Relaxed structures: Cs2TeCl6

In Cs2TeCl6 at 1 GPa, every Cs atom was replaced by K, Rb or Tl. Each began in the structure of Cs2TeCl6, and the atoms and the lattice relaxed at 1 GPa within its symmetry.

Cs2TeCl6 (Fm-3m), at 1 GPa, relaxed in PBEsol (GPAW):
{"group": "Fm-3m", "cell": {"a": 10.172}, "sites": [["Cl", "24e", 0, 0, 0.249], ["Cs", "8c", 0.25, 0.25, 0.25], ["Te", "4a", 0, 0, 0]]}

K2TeCl6 (Fm-3m), at 1 GPa, relaxed in PBEsol (GPAW):
{"group": "Fm-3m", "cell": {"a": 9.866}, "sites": [["Cl", "24e", 0, 0, 0.2552], ["K", "8c", 0.25, 0.25, 0.25], ["Te", "4a", 0, 0, 0]]}

Rb2TeCl6 (Fm-3m), at 1 GPa, relaxed in PBEsol (GPAW):
{"group": "Fm-3m", "cell": {"a": 9.977}, "sites": [["Cl", "24e", 0, 0, 0.253], ["Rb", "8c", 0.25, 0.25, 0.25], ["Te", "4a", 0, 0, 0]]}

Tl2TeCl6 (Fm-3m), at 1 GPa, relaxed in PBEsol (GPAW):
{"group": "Fm-3m", "cell": {"a": 9.813}, "sites": [["Cl", "24e", 0, 0, 0.2565], ["Te", "4a", 0, 0, 0], ["Tl", "8c", 0.25, 0.25, 0.25]]}
